Relaxed structures: RbCrSe2

One point defect at a time was put into RbCrSe2: Cr interstitial; Rb interstitial; Li interstitial. The perfect cell has 28 atoms. Its lattice was held, and the atoms relaxed.

RbCrSe2 (R-3m), spin-polarized, relaxed in r2SCAN:
{"group": "R-3m", "cell": {"a": 3.862, "c": 23.089}, "sites": [["Cr", "3b", 0, 0, 0.5], ["Rb", "3a", 0, 0, 0], ["Se", "6c", 0, 0, 0.2241]]}

A neutral Cr interstitial in RbCrSe2 (R-3m), 28-atom cell, spin-polarized, relaxed in r2SCAN:
{"group": "P-1", "cell": {"a": 9.697, "b": 9.697, "c": 9.697, "alpha": 63.58, "beta": 63.58, "gamma": 63.58}, "sites": [["Cr", "2i", 0.0622, 0.793, 0.1442], ["Cr", "2i", 0.2106, 0.3579, 0.4304], ["Cr", "2i", 0.3543, 0.9366, 0.7059], ["Cr", "2i", 0.4169, 0.5758, 0.9671], ["Rb", "1b", 0, 0, 0.5], ["Rb", "2i", 0.1537, 0.5736, 0.774], ["Rb", "2i", 0.2786, 0.1613, 0.0701], ["Rb", "2i", 0.4274, 0.7205, 0.3416], ["Se", "2i", 0.0619, 0.9171, 0.8446], ["Se", "2i", 0.082, 0.6549, 0.4357], ["Se", "2i", 0.1769, 0.4973, 0.1417], ["Se", "2i", 0.2255, 0.2251, 0.7218], ["Se", "2i", 0.3464, 0.0642, 0.415], ["Se", "2i", 0.3539, 0.828, 0.0051], ["Se", "2i", 0.4915, 0.6458, 0.6775]]}

A neutral Cr interstitial in RbCrSe2 (R-3m), 28-atom cell, spin-polarized, relaxed in PBEsol:
{"group": "P-1", "cell": {"a": 9.534, "b": 9.534, "c": 9.534, "alpha": 64.0, "beta": 64.0, "gamma": 64.0}, "sites": [["Cr", "2i", 0.067, 0.1438, 0.2899], ["Cr", "2i", 0.2097, 0.4304, 0.8559], ["Cr", "2i", 0.3579, 0.7101, 0.4319], ["Cr", "2i", 0.4667, 0.0799, 0.9152], ["Rb", "1g", 0, 0.5, 0.5], ["Rb", "2i", 0.158, 0.7784, 0.0713], ["Rb", "2i", 0.2737, 0.0729, 0.6528], ["Rb", "2i", 0.4274, 0.3372, 0.2224], ["Se", "2i", 0.0654, 0.8461, 0.4169], ["Se", "2i", 0.0825, 0.4357, 0.153], ["Se", "2i", 0.1782, 0.1452, 0.9923], ["Se", "2i", 0.2238, 0.7219, 0.7235], ["Se", "2i", 0.3459, 0.4172, 0.5626], ["Se", "2i", 0.3577, 0.002, 0.3219], ["Se", "2i", 0.494, 0.6676, 0.1475]]}

A neutral Rb interstitial in RbCrSe2 (R-3m), 28-atom cell, spin-polarized, relaxed in r2SCAN:
{"group": "R3", "cell": {"a": 10.217, "c": 23.089}, "sites": [["Cr", "3a", 0, 0, 0.359], ["Cr", "9b", 0.0485, 0.8093, 0.0263], ["Cr", "9b", 0.1436, 0.4327, 0.3584], ["Rb", "3a", 0, 0, 0.2162], ["Rb", "3a", 0, 0, 0.8648], ["Rb", "9b", 0.0319, 0.8028, 0.5248], ["Rb", "9b", 0.0858, 0.359, 0.8513], ["Se", "3a", 0, 0, 0.0829], ["Se", "3a", 0, 0, 0.6335], ["Se", "9b", 0.0393, 0.8088, 0.7504], ["Se", "9b", 0.0503, 0.8057, 0.3013], ["Se", "9b", 0.1441, 0.4326, 0.0813], ["Se", "9b", 0.1475, 0.4257, 0.6359]]}

A neutral Rb interstitial in RbCrSe2 (R-3m), 28-atom cell, spin-polarized, relaxed in PBEsol:
{"group": "R3", "cell": {"a": 10.104, "c": 22.624}, "sites": [["Cr", "3a", 0, 0, 0.6411], ["Cr", "9b", 0.0441, 0.2344, 0.3083], ["Cr", "9b", 0.143, 0.7155, 0.6401], ["Rb", "3a", 0, 0, 0.1357], ["Rb", "3a", 0, 0, 0.7837], ["Rb", "9b", 0.0262, 0.4194, 0.4825], ["Rb", "9b", 0.1355, 0.6985, 0.1416], ["Se", "3a", 0, 0, 0.3661], ["Se", "3a", 0, 0, 0.9179], ["Se", "9b", 0.0445, 0.2334, 0.586], ["Se", "9b", 0.0538, 0.2395, 0.0299], ["Se", "9b", 0.1387, 0.7162, 0.3645], ["Se", "9b", 0.1414, 0.7061, 0.9171]]}

A neutral Li interstitial in RbCrSe2 (R-3m), 28-atom cell, spin-polarized, relaxed in r2SCAN:
{"group": "R3", "cell": {"a": 10.217, "c": 23.089}, "sites": [["Cr", "3a", 0, 0, 0.6469], ["Cr", "9b", 0.0531, 0.8, 0.3144], ["Cr", "9b", 0.1446, 0.4291, 0.647], ["Li", "3a", 0, 0, 0.2669], ["Rb", "3a", 0, 0, 0.1389], ["Rb", "9b", 0.0419, 0.8077, 0.8136], ["Rb", "9b", 0.1461, 0.4292, 0.1451], ["Se", "3a", 0, 0, 0.3702], ["Se", "3a", 0, 0, 0.9229], ["Se", "9b", 0.0451, 0.8083, 0.0375], ["Se", "9b", 0.0515, 0.8152, 0.5883], ["Se", "9b", 0.1372, 0.4206, 0.9196], ["Se", "9b", 0.1418, 0.4316, 0.3717]]}

A neutral Li interstitial in RbCrSe2 (R-3m), 28-atom cell, spin-polarized, relaxed in PBEsol:
{"group": "R3", "cell": {"a": 10.104, "c": 22.624}, "sites": [["Cr", "3a", 0, 0, 0.3528], ["Cr", "9b", 0.0496, 0.2377, 0.0194], ["Cr", "9b", 0.1354, 0.7196, 0.3525], ["Li", "3a", 0, 0, 0.7357], ["Rb", "3a", 0, 0, 0.8627], ["Rb", "9b", 0.0493, 0.237, 0.5213], ["Rb", "9b", 0.141, 0.7088, 0.8531], ["Se", "3a", 0, 0, 0.0764], ["Se", "3a", 0, 0, 0.6301], ["Se", "9b", 0.0439, 0.2355, 0.2954], ["Se", "9b", 0.0501, 0.2477, 0.7463], ["Se", "9b", 0.1412, 0.7131, 0.6297], ["Se", "9b", 0.1473, 0.7168, 0.0774]]}
